Computed properties of Nb2MoCo9 (R3m)

This crystal was built from Ta2MoCo9 (R3m; itself made from TaCo3 by substitution) by replacing Ta by Nb.

How was it computed?
PBEsol: plane-wave DFT (VASP), gave the structure
SevenNet-l3i5: machine-learned potential, relaxed for itself

Computing times, on virtual CPUs of a shared server
Method | k-points | One run
PBEsol (VASP) | 7×7×7 | 98 s on 4 CPUs
SevenNet-l3i5 | n/a | 1.2 s on 1 CPU
One run is the wall time to compute the 12-atom cell from scratch, at fixed geometry with those k-points, plus any analysis of its bands, orbitals and charges, which differs between methods.

The density of states is a broadened average over interpolated bands, and can be 20% or more from the value at the Fermi level itself. The properties listed below are for a state with no moment on Co. The k-mesh alone can make changes of about 3% in the density of states, so its trend here is hardly resolved.

What does the calculation predict?
Formation energy (eV/atom): PBEsol gives −0.188, SevenNet-l3i5 gives −0.151
Volume per atom (Å³): PBEsol gives 11.34, SevenNet-l3i5 gives 11.94
Bulk modulus (GPa): SevenNet-l3i5 gives 221
Density of states within 0.4 eV of E_F (states/eV per atom): PBEsol gives 0.99

It has no band gap in PBEsol, and the states at the Fermi level are mainly Co d.

What is known of its stability?
At 0 K, SevenNet-l3i5 finds no imaginary vibration in a supercell of 48 atoms.

Where are the atoms?
The crystal is trigonal (R3m). Its primitive cell in POSCAR format:
Nb2MoCo9
1.0
2.5321 4.3857 0
-2.5321 4.3857 0
0 -2.9238 6.1267
Co Mo Nb
9 1 2
Direct
0.5031 0.5031 0.0032
0.5031 0.9969 0.0032
0.9969 0.5031 0.0032
0.758 0.2863 0.3307
0.2863 0.2863 0.3307
0.2863 0.758 0.3307
0.7144 0.237 0.6657
0.237 0.7144 0.6657
0.7144 0.7144 0.6657
0.7814 0.7814 0.3441
0.9998 0.9998 0.9995
0.2192 0.2192 0.6575